Computed properties of Cd3Zn2Te4Se (Cm)

Cd3Zn2Te4Se was built from Cd3Zn2Se5 (Cm; itself made from CdSe by substitution) by replacing 80% of the Se by Te in an ordered pattern.

Our DFT code relaxed the cell in HSE06, with our DFT code's soft PAW datasets, plane waves to 420 eV, Gaussian smearing of 0.02 eV, and energies, forces and stresses corrected to twice the k-points along each axis by r2SCAN's change. A copy was also relaxed with r2SCAN (our DFT code) and the machine-learned potential PET-MAD-S 1.6.

Computing times, on virtual CPUs of a shared AMD EPYC server
Method | k-points | One run
HSE06 (our DFT code) | 3×3×3 | 1.8 min on 2 CPUs
r2SCAN (our DFT code) | 6×6×6 | 3.5 min on 2 CPUs
r2SCAN+D3(BJ)-ATM (our DFT code) | 6×6×6 | 2.1 min on 2 CPUs
PET-MAD-S 1.6 | n/a | under 1 s on 1 CPU
One run is the wall time to compute the 10-atom cell from scratch, at fixed geometry with those k-points, plus any analysis of its bands, orbitals and charges, which differs between methods. Semilocal runs correct the energies, forces and stresses of HSE06 (our DFT code) for a coarse k-mesh, and a single run's time leaves them out.

Spin-orbit coupling is left out of the properties listed below, though the crystal holds Te. The HSE06 k-mesh is coarse, which can put its gap about 0.1 eV off.

The crystal is monoclinic, Cm (No. 8), with a = 14.732 Å, b = 4.449 Å, c = 10.971 Å, β = 119.4°. Its sites are Zn 2a (0.4133, 0, 0.6168), 2a (0.1863, 0, 0.7950); Te 2a (0.5923, 0, 0.1414), 2a (0.4059, 0, 0.3698), 2a (0.2182, 0, 0.5737), 2a (0.7838, 0, 0.9338); Se 2a (0.9997, 0, 0.7355); Cd 2a (0.9894, 0, 0.9727), 2a (0.8013, 0, 0.2022), 2a (0.6098, 0, 0.4091).

At 0 K, PBEsol in our DFT code finds no imaginary vibration at the zone centre. Its HSE06 energy of mixing from Cd3Zn2Se5 and Cd3Zn2Te5 in the Cm structure is +13 meV/atom.

Property | HSE06 | r2SCAN | PET-MAD-S 1.6
Band gap (eV) | 1.54 | 1.14 | n/a
Formation energy (eV/atom) | −0.626 | −0.588 | −0.610
Volume per atom (Å³) | 31.32 | 31.06 | 31.00
Bulk modulus (GPa) | 44 | 45 | 43

In HSE06 the gap is direct. GAM typically makes a semiconductor's gap 0.7 eV too narrow. GAM in the program VASP disagrees on the band gap, giving 0.49 eV. Local-orbital WC in the program SIESTA disagrees on the formation energy, giving −0.338 eV/atom.